Relaxed structures from a DFT study of Si on S's site in WS2 (P63/mmc)

They can include metastable forms and reference structures, such as a clean host or a free molecule. Learned potentials proposed many of the starting structures, and made any amorphous part.

A periodic cell (S35SiW18, charge -2), relaxed in r2SCAN+rVV10:
54
Lattice="9.5115 0 0 4.7557 8.2372 0 0 0 12.4942" pbc="T T T"
S 1.585 0.918 1.574
S 4.76 0.915 1.577
S 7.932 0.918 1.575
S 3.172 3.658 1.577
S 6.348 3.656 1.575
S 9.516 3.657 1.573
S 4.756 6.41 1.576
S 7.924 6.402 1.578
S 11.102 6.405 1.576
W 3.165 1.82 3.138
W 6.342 1.821 3.137
W 9.509 1.826 3.141
W 4.757 4.572 3.128
W 7.928 4.563 3.136
W 11.091 4.567 3.137
W 6.335 7.323 3.135
W 9.51 7.314 3.134
W 12.68 7.321 3.135
S 1.577 0.92 4.715
S 4.759 0.909 4.697
S 7.939 0.919 4.719
S 9.516 3.645 4.712
S 3.18 3.661 4.693
S 6.342 3.659 4.695
S 4.758 6.404 4.696
S 7.93 6.405 4.693
S 11.099 6.406 4.696
Si 9.512 1.826 7.591
S 3.154 1.823 7.8
S 6.356 1.824 7.795
S 4.752 4.57 7.799
S 7.929 4.563 7.81
S 11.086 4.56 7.803
S 6.333 7.325 7.808
S 9.51 7.318 7.817
S 12.686 7.331 7.797
W 1.586 0.917 9.359
W 4.766 0.925 9.365
W 7.942 0.922 9.356
W 3.179 3.663 9.357
W 6.337 3.66 9.358
W 9.516 3.662 9.361
W 4.757 6.4 9.358
W 7.927 6.407 9.37
W 11.11 6.408 9.366
S 3.174 1.833 10.915
S 6.341 1.835 10.918
S 9.513 1.828 10.901
S 4.75 4.568 10.918
S 7.91 4.567 10.916
S 11.106 4.572 10.916
S 6.326 7.307 10.917
S 9.514 7.32 10.915
S 12.69 7.313 10.919

A periodic cell (S35SiW18), relaxed in r2SCAN+rVV10:
54
Lattice="9.5115 0 0 4.7557 8.2372 0 0 0 12.4942" pbc="T T T"
S 1.592 0.911 1.585
S 4.759 0.915 1.591
S 7.926 0.911 1.586
S 3.172 3.658 1.593
S 6.344 3.658 1.592
S 9.514 3.663 1.584
S 4.757 6.402 1.591
S 7.929 6.403 1.591
S 11.1 6.404 1.591
W 9.511 1.826 3.139
W 3.167 1.823 3.155
W 6.343 1.824 3.156
W 4.753 4.569 3.157
W 7.926 4.567 3.155
W 11.092 4.569 3.156
W 6.338 7.317 3.153
W 9.51 7.317 3.152
W 12.68 7.318 3.155
S 1.574 0.92 4.714
S 4.758 0.915 4.711
S 7.945 0.923 4.717
S 9.514 3.644 4.717
S 3.172 3.658 4.713
S 6.344 3.659 4.713
S 4.758 6.407 4.711
S 7.928 6.406 4.71
S 11.099 6.406 4.712
S 3.183 1.826 7.78
S 6.323 1.828 7.777
Si 9.518 1.829 7.766
S 4.755 4.571 7.778
S 7.909 4.586 7.782
S 11.104 4.583 7.78
S 6.346 7.296 7.78
S 9.509 7.318 7.799
S 12.674 7.303 7.775
W 1.615 0.893 9.32
W 7.915 0.907 9.315
W 3.181 3.664 9.334
W 6.335 3.661 9.336
W 9.511 3.697 9.321
W 4.755 6.398 9.335
W 4.762 0.929 9.353
W 7.926 6.405 9.354
W 11.113 6.404 9.352
S 3.175 1.84 10.903
S 6.339 1.841 10.904
S 9.514 1.829 10.859
S 4.751 4.571 10.9
S 7.907 4.57 10.905
S 11.112 4.571 10.902
S 6.328 7.301 10.905
S 9.511 7.317 10.907
S 12.695 7.309 10.902

A periodic cell (S35SiW18, atomic moments summing to 1.4 μB), relaxed in r2SCAN+rVV10:
54
Lattice="9.5115 0 0 4.7557 8.2372 0 0 0 12.4942" pbc="T T T"
S 1.591 0.913 1.568
S 4.76 0.914 1.571
S 7.928 0.913 1.569
S 3.175 3.661 1.571
S 6.344 3.66 1.571
S 9.515 3.662 1.568
S 4.759 6.405 1.571
S 7.929 6.405 1.57
S 11.1 6.406 1.571
W 3.17 1.826 3.131
W 6.34 1.826 3.132
W 9.512 1.826 3.124
W 4.756 4.571 3.132
W 7.925 4.571 3.13
W 11.097 4.571 3.131
W 6.34 7.317 3.131
W 9.511 7.317 3.131
W 12.682 7.316 3.132
S 1.585 0.917 4.689
S 4.759 0.914 4.69
S 7.935 0.917 4.69
S 3.175 3.66 4.69
S 6.345 3.66 4.691
S 9.515 3.655 4.689
S 4.76 6.405 4.691
S 7.93 6.405 4.691
S 11.1 6.405 4.69
Si 9.461 1.781 7.683
S 3.174 1.837 7.798
S 6.324 1.822 7.79
S 4.758 4.573 7.811
S 7.934 4.561 7.809
S 11.105 4.565 7.801
S 6.337 7.333 7.808
S 9.506 7.314 7.813
S 12.67 7.31 7.792
W 1.619 0.939 9.368
W 4.756 0.919 9.37
W 7.904 0.908 9.353
W 6.346 3.642 9.359
W 3.17 3.655 9.367
W 9.544 3.677 9.373
W 4.747 6.417 9.357
W 7.927 6.404 9.367
W 11.101 6.401 9.368
S 3.183 1.837 10.943
S 6.33 1.838 10.933
S 9.508 1.825 10.895
S 4.766 4.58 10.908
S 7.925 4.57 10.926
S 11.11 4.577 10.943
S 6.337 7.321 10.922
S 9.506 7.313 10.925
S 12.687 7.305 10.929

A periodic cell (S35SiW18, charge -1, atomic moments summing to 0.6 μB), relaxed in r2SCAN+rVV10:
54
Lattice="9.5115 0 0 4.7557 8.2372 0 0 0 12.4942" pbc="T T T"
S 1.591 0.91 1.581
S 4.761 0.912 1.583
S 7.93 0.91 1.582
S 3.175 3.656 1.584
S 6.346 3.656 1.584
S 9.517 3.658 1.581
S 4.76 6.402 1.584
S 7.93 6.402 1.583
S 11.102 6.402 1.583
W 3.17 1.821 3.146
W 6.343 1.821 3.146
W 9.513 1.822 3.141
W 4.756 4.567 3.146
W 7.928 4.566 3.145
W 11.097 4.567 3.146
W 6.341 7.314 3.145
W 9.512 7.314 3.144
W 12.683 7.314 3.145
S 1.584 0.914 4.71
S 4.761 0.91 4.706
S 7.938 0.914 4.711
S 9.516 3.649 4.71
S 3.175 3.656 4.706
S 6.346 3.656 4.706
S 4.761 6.402 4.706
S 7.932 6.402 4.704
S 11.101 6.402 4.705
Si 9.507 1.822 7.723
S 3.163 1.817 7.788
S 6.329 1.818 7.786
S 4.746 4.563 7.789
S 7.91 4.568 7.793
S 11.089 4.566 7.79
S 6.333 7.301 7.792
S 9.502 7.309 7.807
S 12.671 7.307 7.786
W 1.603 0.891 9.346
W 7.905 0.898 9.344
W 3.171 3.654 9.348
W 6.329 3.652 9.349
W 9.505 3.683 9.347
W 4.748 6.393 9.349
W 4.753 0.916 9.361
W 7.916 6.396 9.362
W 11.101 6.397 9.361
S 3.169 1.829 10.916
S 6.327 1.83 10.918
S 9.505 1.82 10.873
S 4.744 4.561 10.911
S 7.897 4.563 10.916
S 11.104 4.565 10.916
S 6.321 7.293 10.916
S 9.503 7.31 10.914
S 12.683 7.299 10.917

A periodic cell (S35SiW18, charge +1, atomic moments summing to 0.7 μB), relaxed in r2SCAN+rVV10:
54
Lattice="9.5115 0 0 4.7557 8.2372 0 0 0 12.4942" pbc="T T T"
S 1.591 0.911 1.587
S 4.76 0.913 1.592
S 7.929 0.911 1.588
S 3.176 3.659 1.593
S 6.343 3.658 1.592
S 9.516 3.661 1.587
S 4.76 6.404 1.592
S 7.93 6.404 1.592
S 11.101 6.404 1.593
W 9.51 1.825 3.141
W 3.168 1.824 3.152
W 6.34 1.824 3.153
W 4.754 4.57 3.154
W 7.925 4.568 3.151
W 11.094 4.569 3.152
W 6.338 7.317 3.153
W 9.509 7.316 3.152
W 12.681 7.317 3.153
S 1.58 0.921 4.708
S 4.758 0.915 4.707
S 7.939 0.922 4.71
S 3.173 3.66 4.707
S 6.345 3.661 4.707
S 9.514 3.651 4.708
S 4.759 6.407 4.708
S 7.929 6.407 4.707
S 11.1 6.408 4.707
Si 9.496 1.805 7.742
S 3.18 1.827 7.778
S 6.326 1.823 7.778
S 4.751 4.566 7.795
S 7.919 4.571 7.791
S 11.105 4.574 7.783
S 6.339 7.312 7.787
S 9.509 7.315 7.802
S 12.675 7.308 7.78
W 1.628 0.909 9.331
W 7.903 0.903 9.326
W 6.34 3.649 9.339
W 3.172 3.651 9.345
W 9.527 3.707 9.337
W 4.754 6.41 9.335
W 7.926 6.404 9.348
W 11.107 6.404 9.349
W 4.76 0.924 9.35
S 9.512 1.831 10.846
S 3.178 1.837 10.916
S 6.334 1.841 10.909
S 4.755 4.576 10.887
S 7.913 4.575 10.902
S 11.112 4.578 10.914
S 6.336 7.309 10.899
S 9.509 7.318 10.904
S 12.689 7.308 10.905

A periodic cell (S35SiW18, charge +1, atomic moments summing to 0.6 μB), relaxed in r2SCAN+rVV10:
54
Lattice="9.5115 0 0 4.7557 8.2372 0 0 0 12.4942" pbc="T T T"
S 1.598 0.912 1.558
S 4.766 0.915 1.567
S 7.93 0.912 1.56
S 3.179 3.661 1.567
S 6.349 3.658 1.567
S 9.52 3.666 1.557
S 4.763 6.405 1.566
S 7.935 6.405 1.566
S 11.106 6.406 1.568
W 3.172 1.824 3.127
W 6.347 1.825 3.13
W 9.516 1.827 3.109
W 4.758 4.571 3.128
W 7.931 4.569 3.126
W 11.097 4.571 3.128
W 6.343 7.319 3.126
W 9.514 7.318 3.126
W 12.685 7.32 3.129
S 1.579 0.925 4.679
S 4.762 0.916 4.68
S 7.953 0.928 4.684
S 9.519 3.644 4.681
S 3.178 3.661 4.679
S 6.35 3.662 4.68
S 4.764 6.409 4.68
S 7.934 6.408 4.68
S 11.104 6.409 4.681
Si 9.467 1.768 7.614
S 3.168 1.845 7.747
S 6.295 1.838 7.742
S 12.651 7.322 7.745
S 4.739 4.579 7.758
S 7.911 4.575 7.757
S 11.083 4.574 7.754
S 6.327 7.331 7.755
S 9.49 7.322 7.765
W 4.739 0.93 9.319
W 7.887 0.942 9.284
W 1.601 0.955 9.295
W 3.153 3.664 9.31
W 6.331 3.654 9.306
W 9.512 3.676 9.312
W 4.734 6.422 9.298
W 7.911 6.415 9.315
W 11.088 6.412 9.313
S 9.491 1.833 10.84
S 3.161 1.848 10.883
S 6.313 1.851 10.878
S 4.743 4.593 10.855
S 7.91 4.581 10.873
S 11.087 4.583 10.88
S 6.314 7.334 10.861
S 9.491 7.322 10.872
S 12.674 7.327 10.863

A periodic cell (S75SiW38), relaxed in r2SCAN+rVV10:
114
Lattice="-11.0967 -8.2372 0 -12.6819 5.4914 0 -6.341 0 -12.4942" pbc="T T T"
S -15.849 -7.324 -10.908
S -23.778 -4.576 -10.911
S -20.607 -4.577 -10.906
S -17.438 -4.572 -10.908
S -14.269 -4.577 -10.906
S -25.366 -1.83 -10.909
S -22.193 -1.832 -10.911
S -19.023 -1.833 -10.908
S -15.853 -1.832 -10.908
S -12.682 -1.83 -10.912
S -9.51 -1.828 -10.909
S -23.779 0.915 -10.911
S -20.608 0.916 -10.911
S -17.439 0.915 -10.911
S -14.267 0.916 -10.913
S -11.095 0.917 -10.909
S -7.93 0.914 -10.91
S -19.024 3.663 -10.906
S -15.855 3.662 -10.909
W -17.437 -6.406 -9.354
W -14.267 -6.406 -9.34
W -25.363 -3.662 -9.347
W -22.193 -3.661 -9.346
W -19.022 -3.662 -9.339
W -15.852 -3.661 -9.34
W -12.68 -3.659 -9.346
W -23.778 -0.915 -9.348
W -20.608 -0.915 -9.348
W -17.438 -0.915 -9.346
W -14.266 -0.914 -9.349
W -11.096 -0.914 -9.348
W -7.925 -0.912 -9.34
W -22.193 1.832 -9.349
W -19.023 1.831 -9.346
W -15.852 1.831 -9.349
W -12.681 1.831 -9.349
W -9.509 1.831 -9.34
W -17.438 4.578 -9.34
S -15.865 -7.314 -7.779
S -20.61 -4.576 -7.784
S -17.437 -4.591 -7.779
S -14.265 -4.575 -7.785
S -11.096 -4.577 -7.788
S -25.362 -1.832 -7.787
S -22.193 -1.83 -7.788
S -19.024 -1.829 -7.786
S -15.852 -1.828 -7.787
S -12.683 -1.829 -7.787
S -9.514 -1.831 -7.787
S -20.61 0.915 -7.788
S -17.437 0.916 -7.787
S -14.268 0.915 -7.788
S -11.099 0.915 -7.786
S -7.913 0.923 -7.778
S -19.024 3.66 -7.784
S -15.851 3.659 -7.787
S -12.683 3.659 -7.787
Si -17.439 -6.409 -4.728
S -14.244 -6.398 -4.72
S -11.094 -6.402 -4.706
S -22.214 -3.651 -4.708
S -12.666 -3.65 -4.71
S -9.511 -3.666 -4.708
S -19.044 -3.643 -4.718
S -15.833 -3.644 -4.72
S -20.614 -0.914 -4.705
S -17.436 -0.923 -4.704
S -14.259 -0.911 -4.704
S -11.093 -0.911 -4.704
S -7.933 -0.943 -4.72
S -4.751 -0.945 -4.719
S -19.023 1.809 -4.708
S -15.853 1.821 -4.703
S -12.692 1.837 -4.705
S -9.541 1.84 -4.719
S -14.275 4.579 -4.704
W -20.629 -4.565 -3.16
W -14.25 -4.566 -3.161
W -17.439 -4.535 -3.18
W -6.342 -1.853 -3.16
W -7.972 0.889 -3.178
W -4.72 0.891 -3.18
W -12.678 -7.315 -3.145
W -11.094 -4.575 -3.144
W -7.93 -4.581 -3.144
W -22.199 -1.827 -3.143
W -19.034 -1.83 -3.145
W -15.842 -1.829 -3.144
W -12.675 -1.825 -3.144
W -9.512 -1.843 -3.145
W -17.438 0.901 -3.145
W -14.268 0.914 -3.142
W -11.11 0.922 -3.145
W -15.857 3.648 -3.144
W -12.696 3.667 -3.144
S -6.344 1.828 -1.655
S -14.261 -6.391 -1.594
S -11.097 -6.403 -1.581
S -22.203 -3.658 -1.585
S -19.042 -3.662 -1.593
S -15.837 -3.661 -1.594
S -12.677 -3.657 -1.585
S -9.51 -3.665 -1.579
S -6.341 -3.669 -1.585
S -20.612 -0.916 -1.581
S -17.437 -0.925 -1.584
S -14.26 -0.914 -1.581
S -11.09 -0.909 -1.585
S -7.919 -0.933 -1.592
S -4.766 -0.933 -1.592
S -15.856 1.823 -1.582
S -12.688 1.837 -1.581
S -9.525 1.846 -1.593
S -14.277 4.581 -1.584

A periodic cell (S75SiW38, charge +1, atomic moments summing to 0.7 μB), relaxed in r2SCAN+rVV10:
114
Lattice="-11.0967 -8.2372 0 -12.6819 5.4914 0 -6.341 0 -12.4942" pbc="T T T"
S -15.85 -7.322 -10.915
S -23.779 -4.575 -10.918
S -20.608 -4.576 -10.914
S -17.438 -4.572 -10.915
S -14.268 -4.575 -10.913
S -25.366 -1.828 -10.916
S -22.194 -1.83 -10.917
S -19.023 -1.831 -10.916
S -15.852 -1.83 -10.915
S -12.681 -1.829 -10.917
S -9.51 -1.827 -10.915
S -23.779 0.917 -10.917
S -20.609 0.917 -10.917
S -17.438 0.916 -10.917
S -14.266 0.918 -10.918
S -11.096 0.918 -10.916
S -7.929 0.915 -10.915
S -19.024 3.664 -10.913
S -15.855 3.663 -10.915
W -17.438 -6.405 -9.361
W -14.268 -6.404 -9.35
W -25.364 -3.659 -9.356
W -22.194 -3.659 -9.355
W -19.023 -3.66 -9.351
W -15.853 -3.659 -9.35
W -12.681 -3.658 -9.354
W -23.779 -0.913 -9.356
W -20.608 -0.914 -9.356
W -17.438 -0.914 -9.355
W -14.267 -0.912 -9.357
W -11.096 -0.912 -9.355
W -22.193 1.833 -9.356
W -19.023 1.832 -9.355
W -15.852 1.832 -9.357
W -12.682 1.833 -9.356
W -7.925 -0.912 -9.35
W -9.51 1.833 -9.35
W -17.438 4.579 -9.35
S -15.863 -7.316 -7.79
S -20.611 -4.574 -7.794
S -17.439 -4.585 -7.791
S -14.267 -4.574 -7.795
S -11.098 -4.576 -7.797
S -25.364 -1.831 -7.796
S -22.195 -1.83 -7.797
S -19.025 -1.828 -7.796
S -15.853 -1.828 -7.796
S -12.684 -1.828 -7.796
S -9.515 -1.83 -7.795
S -20.61 0.916 -7.797
S -17.438 0.916 -7.797
S -14.269 0.917 -7.797
S -11.1 0.916 -7.795
S -7.918 0.923 -7.788
S -19.025 3.66 -7.794
S -15.853 3.66 -7.796
S -12.684 3.662 -7.796
Si -17.439 -6.413 -4.739
S -14.253 -6.402 -4.715
S -11.096 -6.402 -4.707
S -22.206 -3.653 -4.707
S -12.67 -3.653 -4.707
S -9.509 -3.664 -4.707
S -19.035 -3.648 -4.717
S -15.84 -3.65 -4.715
S -20.611 -0.915 -4.707
S -17.436 -0.92 -4.705
S -14.26 -0.912 -4.706
S -11.091 -0.91 -4.703
S -7.924 -0.934 -4.714
S -4.752 -0.937 -4.718
S -19.022 1.815 -4.707
S -15.852 1.823 -4.706
S -12.687 1.836 -4.705
S -9.527 1.841 -4.713
S -14.273 4.578 -4.704
W -20.623 -4.563 -3.156
W -14.255 -4.57 -3.16
W -17.443 -4.536 -3.17
W -6.338 -1.851 -3.154
W -7.973 0.886 -3.165
W -4.721 0.883 -3.168
W -12.679 -7.317 -3.147
W -11.093 -4.575 -3.148
W -7.93 -4.582 -3.147
W -22.199 -1.825 -3.148
W -19.032 -1.828 -3.147
W -15.843 -1.829 -3.147
W -12.675 -1.825 -3.148
W -9.51 -1.839 -3.146
W -17.437 0.905 -3.148
W -14.267 0.914 -3.147
W -11.104 0.923 -3.147
W -15.855 3.648 -3.146
W -12.692 3.665 -3.147
S -6.342 1.829 -1.659
S -14.258 -6.394 -1.595
S -11.097 -6.403 -1.587
S -22.202 -3.656 -1.591
S -19.039 -3.658 -1.592
S -15.837 -3.658 -1.596
S -12.677 -3.657 -1.593
S -9.509 -3.665 -1.587
S -6.341 -3.672 -1.589
S -20.612 -0.916 -1.587
S -17.437 -0.923 -1.59
S -14.261 -0.913 -1.589
S -11.091 -0.91 -1.591
S -7.919 -0.936 -1.59
S -4.761 -0.936 -1.589
S -15.854 1.822 -1.588
S -12.688 1.836 -1.589
S -9.526 1.848 -1.592
S -14.275 4.579 -1.59

A periodic cell (S75SiW38, charge -2), relaxed in r2SCAN+rVV10:
114
Lattice="-11.0967 -8.2372 0 -12.6819 5.4914 0 -6.341 0 -12.4942" pbc="T T T"
S -15.856 -7.321 -10.92
S -23.78 -4.577 -10.922
S -20.607 -4.579 -10.918
S -17.439 -4.58 -10.92
S -14.27 -4.578 -10.918
S -25.367 -1.83 -10.92
S -22.195 -1.832 -10.921
S -19.024 -1.834 -10.919
S -15.853 -1.833 -10.92
S -12.682 -1.83 -10.921
S -9.51 -1.829 -10.919
S -23.779 0.915 -10.921
S -20.609 0.915 -10.921
S -17.438 0.914 -10.921
S -14.268 0.915 -10.921
S -11.096 0.917 -10.92
S -7.925 0.916 -10.92
S -19.024 3.664 -10.917
S -15.856 3.662 -10.92
W -17.439 -6.407 -9.353
W -14.273 -6.409 -9.357
W -25.366 -3.662 -9.359
W -22.196 -3.662 -9.36
W -19.021 -3.665 -9.357
W -15.857 -3.665 -9.357
W -12.683 -3.661 -9.36
W -23.78 -0.916 -9.359
W -20.61 -0.916 -9.359
W -17.439 -0.917 -9.359
W -14.268 -0.916 -9.359
W -11.097 -0.915 -9.359
W -7.927 -0.911 -9.356
W -22.194 1.831 -9.359
W -19.024 1.829 -9.36
W -15.854 1.83 -9.359
W -12.683 1.83 -9.359
W -9.509 1.828 -9.357
W -17.439 4.58 -9.357
S -15.861 -7.318 -7.783
S -20.61 -4.577 -7.796
S -17.438 -4.586 -7.783
S -14.268 -4.577 -7.796
S -11.098 -4.576 -7.798
S -25.367 -1.832 -7.797
S -22.195 -1.832 -7.798
S -19.023 -1.832 -7.797
S -15.854 -1.833 -7.797
S -12.683 -1.831 -7.798
S -9.512 -1.829 -7.796
S -20.608 0.915 -7.798
S -17.439 0.914 -7.798
S -14.268 0.915 -7.797
S -11.097 0.915 -7.796
S -7.919 0.92 -7.782
S -19.024 3.66 -7.796
S -15.854 3.662 -7.797
S -12.683 3.661 -7.798
Si -17.439 -6.406 -4.887
S -14.287 -6.407 -4.688
S -11.104 -6.403 -4.692
S -22.199 -3.659 -4.69
S -19.015 -3.675 -4.687
S -15.863 -3.675 -4.687
S -12.681 -3.658 -4.69
S -9.507 -3.658 -4.691
S -20.61 -0.921 -4.691
S -17.439 -0.925 -4.684
S -14.267 -0.918 -4.69
S -11.089 -0.909 -4.686
S -7.918 -0.899 -4.688
S -4.765 -0.901 -4.687
S -19.024 1.827 -4.689
S -15.858 1.83 -4.689
S -12.682 1.834 -4.69
S -9.496 1.831 -4.688
S -14.278 4.581 -4.685
W -12.684 -7.317 -3.126
W -20.616 -4.573 -3.129
W -17.439 -4.584 -3.124
W -14.263 -4.573 -3.129
W -11.094 -4.573 -3.131
W -7.927 -4.581 -3.13
W -22.2 -1.828 -3.131
W -19.029 -1.833 -3.125
W -15.849 -1.832 -3.125
W -12.677 -1.827 -3.13
W -9.507 -1.832 -3.126
W -6.342 -1.837 -3.129
W -17.44 0.909 -3.128
W -14.268 0.916 -3.131
W -11.098 0.921 -3.126
W -7.92 0.921 -3.124
W -4.765 0.919 -3.124
W -15.858 3.658 -3.125
W -12.689 3.665 -3.129
S -14.262 -6.394 -1.566
S -11.099 -6.402 -1.57
S -22.201 -3.658 -1.569
S -19.039 -3.661 -1.565
S -15.839 -3.661 -1.565
S -12.678 -3.657 -1.57
S -9.509 -3.663 -1.569
S -6.343 -3.667 -1.569
S -20.614 -0.917 -1.568
S -17.439 -0.921 -1.569
S -14.263 -0.914 -1.57
S -11.093 -0.912 -1.57
S -7.92 -0.926 -1.566
S -4.764 -0.927 -1.565
S -15.855 1.825 -1.569
S -12.687 1.834 -1.569
S -9.52 1.843 -1.566
S -6.342 1.831 -1.571
S -14.273 4.579 -1.569

A periodic cell (S75SiW38, charge -1, atomic moments summing to 0.6 μB), relaxed in r2SCAN+rVV10:
114
Lattice="-11.0967 -8.2372 0 -12.6819 5.4914 0 -6.341 0 -12.4942" pbc="T T T"
S -15.852 -7.321 -10.929
S -23.778 -4.575 -10.935
S -20.605 -4.576 -10.93
S -17.437 -4.576 -10.929
S -14.268 -4.577 -10.929
S -25.366 -1.829 -10.932
S -22.193 -1.83 -10.934
S -19.022 -1.832 -10.931
S -15.852 -1.833 -10.932
S -12.681 -1.831 -10.933
S -9.509 -1.829 -10.932
S -23.779 0.916 -10.933
S -20.607 0.916 -10.933
S -17.438 0.915 -10.933
S -14.267 0.916 -10.936
S -11.094 0.917 -10.934
S -7.925 0.916 -10.93
S -19.023 3.663 -10.93
S -15.854 3.663 -10.932
W -17.438 -6.407 -9.369
W -14.269 -6.407 -9.368
W -25.364 -3.661 -9.373
W -22.194 -3.661 -9.373
W -19.023 -3.662 -9.368
W -15.853 -3.662 -9.368
W -12.683 -3.662 -9.371
W -23.779 -0.916 -9.372
W -20.608 -0.915 -9.373
W -17.438 -0.915 -9.372
W -14.267 -0.915 -9.374
W -11.097 -0.915 -9.373
W -7.926 -0.915 -9.368
W -22.194 1.831 -9.372
W -19.023 1.831 -9.372
W -15.853 1.83 -9.374
W -12.682 1.83 -9.375
W -9.511 1.83 -9.369
W -17.438 4.577 -9.368
S -15.856 -7.32 -7.803
S -20.61 -4.575 -7.809
S -17.438 -4.58 -7.803
S -14.266 -4.576 -7.808
S -11.096 -4.576 -7.811
S -25.362 -1.832 -7.811
S -22.193 -1.83 -7.813
S -19.023 -1.829 -7.811
S -15.851 -1.828 -7.811
S -12.682 -1.829 -7.812
S -9.513 -1.831 -7.811
S -20.608 0.916 -7.812
S -17.437 0.916 -7.812
S -14.266 0.916 -7.815
S -11.098 0.915 -7.812
S -7.924 0.917 -7.804
S -19.023 3.66 -7.808
S -15.851 3.66 -7.812
S -12.682 3.66 -7.814
Si -17.448 -6.411 -4.743
S -14.275 -6.408 -4.691
S -11.108 -6.409 -4.69
S -22.213 -3.662 -4.689
S -19.037 -3.665 -4.692
S -15.858 -3.663 -4.691
S -12.685 -3.66 -4.689
S -9.519 -3.666 -4.69
S -20.62 -0.922 -4.69
S -17.447 -0.925 -4.684
S -14.275 -0.919 -4.687
S -11.103 -0.916 -4.685
S -7.935 -0.923 -4.692
S -4.766 -0.924 -4.691
S -19.032 1.815 -4.69
S -15.864 1.822 -4.687
S -12.695 1.828 -4.688
S -9.525 1.828 -4.692
S -14.283 4.573 -4.684
W -12.689 -7.321 -3.125
W -20.627 -4.576 -3.132
W -14.269 -4.576 -3.131
W -11.103 -4.579 -3.13
W -7.936 -4.585 -3.13
W -17.448 -4.548 -3.128
W -22.206 -1.833 -3.13
W -19.039 -1.834 -3.125
W -15.856 -1.834 -3.124
W -12.687 -1.831 -3.128
W -9.517 -1.839 -3.126
W -6.35 -1.846 -3.132
W -17.447 0.905 -3.127
W -14.277 0.911 -3.127
W -11.111 0.917 -3.124
W -7.963 0.896 -3.128
W -4.738 0.895 -3.128
W -15.866 3.649 -3.124
W -12.697 3.659 -3.127
S -14.261 -6.395 -1.563
S -11.105 -6.409 -1.568
S -22.21 -3.662 -1.569
S -19.056 -3.66 -1.563
S -15.84 -3.66 -1.563
S -12.687 -3.662 -1.57
S -9.52 -3.669 -1.568
S -6.352 -3.672 -1.569
S -20.623 -0.92 -1.567
S -17.448 -0.925 -1.567
S -14.273 -0.918 -1.566
S -11.104 -0.917 -1.568
S -7.93 -0.942 -1.564
S -4.773 -0.943 -1.564
S -15.864 1.819 -1.565
S -12.697 1.829 -1.566
S -9.538 1.843 -1.563
S -6.351 1.826 -1.605
S -14.283 4.573 -1.567

A periodic cell (S35SiW18, charge +1, net moment 1 μB), relaxed in HSE06:
54
Lattice="9.5115 0 0 4.7557 8.2372 0 0 0 12.4942" pbc="T T T"
S 1.591 0.91 1.605
S 4.76 0.914 1.61
S 7.927 0.911 1.605
S 3.174 3.658 1.611
S 6.343 3.657 1.611
S 9.515 3.662 1.604
S 4.759 6.404 1.611
S 7.928 6.404 1.611
S 11.101 6.404 1.612
W 9.509 1.825 3.143
W 3.166 1.822 3.159
W 6.34 1.822 3.159
W 4.752 4.568 3.159
W 7.924 4.566 3.157
W 11.091 4.567 3.159
W 6.337 7.317 3.159
W 9.508 7.316 3.156
W 12.68 7.318 3.16
S 1.575 0.923 4.703
S 4.758 0.914 4.699
S 7.944 0.924 4.704
S 9.513 3.645 4.703
S 3.172 3.659 4.699
S 6.345 3.659 4.7
S 4.758 6.407 4.7
S 7.929 6.406 4.699
S 11.099 6.407 4.699
S 3.184 1.828 7.787
S 6.323 1.825 7.786
Si 9.498 1.806 7.757
S 4.751 4.567 7.803
S 7.916 4.575 7.797
S 11.107 4.577 7.791
S 6.341 7.308 7.793
S 9.509 7.316 7.811
S 12.675 7.305 7.787
W 1.637 0.903 9.326
W 4.761 0.925 9.346
W 7.897 0.9 9.321
W 3.173 3.654 9.338
W 6.342 3.652 9.333
W 9.526 3.717 9.332
W 4.756 6.41 9.33
W 7.926 6.405 9.343
W 11.109 6.404 9.345
S 9.513 1.831 10.817
S 3.179 1.838 10.896
S 6.334 1.842 10.89
S 4.756 4.576 10.868
S 7.913 4.577 10.885
S 11.113 4.578 10.895
S 6.336 7.308 10.882
S 9.51 7.318 10.885
S 12.691 7.308 10.886

A periodic cell (S35SiW18), relaxed in HSE06:
54
Lattice="9.5115 0 0 4.7557 8.2372 0 0 0 12.4942" pbc="T T T"
S 1.592 0.91 1.607
S 4.759 0.915 1.613
S 7.925 0.91 1.608
S 3.172 3.658 1.614
S 6.343 3.657 1.614
S 9.514 3.663 1.606
S 4.757 6.402 1.614
S 7.928 6.403 1.613
S 11.1 6.404 1.613
W 9.509 1.825 3.145
W 3.165 1.822 3.163
W 6.341 1.822 3.163
W 4.752 4.567 3.163
W 7.925 4.566 3.162
W 11.091 4.568 3.163
W 6.336 7.316 3.161
W 9.508 7.316 3.159
W 12.679 7.317 3.163
S 1.572 0.921 4.708
S 4.758 0.913 4.704
S 7.946 0.923 4.71
S 9.513 3.643 4.71
S 3.171 3.658 4.706
S 6.345 3.658 4.705
S 4.758 6.405 4.704
S 7.929 6.405 4.702
S 11.098 6.405 4.704
S 3.187 1.828 7.786
S 6.321 1.828 7.782
Si 9.518 1.831 7.786
S 4.755 4.572 7.785
S 7.908 4.589 7.787
S 11.107 4.586 7.787
S 6.347 7.294 7.785
S 9.51 7.318 7.807
S 12.674 7.3 7.781
W 1.626 0.889 9.316
W 4.763 0.93 9.346
W 7.905 0.9 9.312
W 3.182 3.664 9.326
W 6.338 3.661 9.327
W 9.512 3.709 9.317
W 4.757 6.401 9.326
W 7.926 6.406 9.346
W 11.115 6.405 9.345
S 9.514 1.829 10.829
S 3.176 1.841 10.881
S 6.338 1.843 10.882
S 4.753 4.571 10.876
S 7.905 4.571 10.883
S 11.114 4.571 10.881
S 6.328 7.301 10.883
S 9.511 7.317 10.885
S 12.696 7.307 10.882
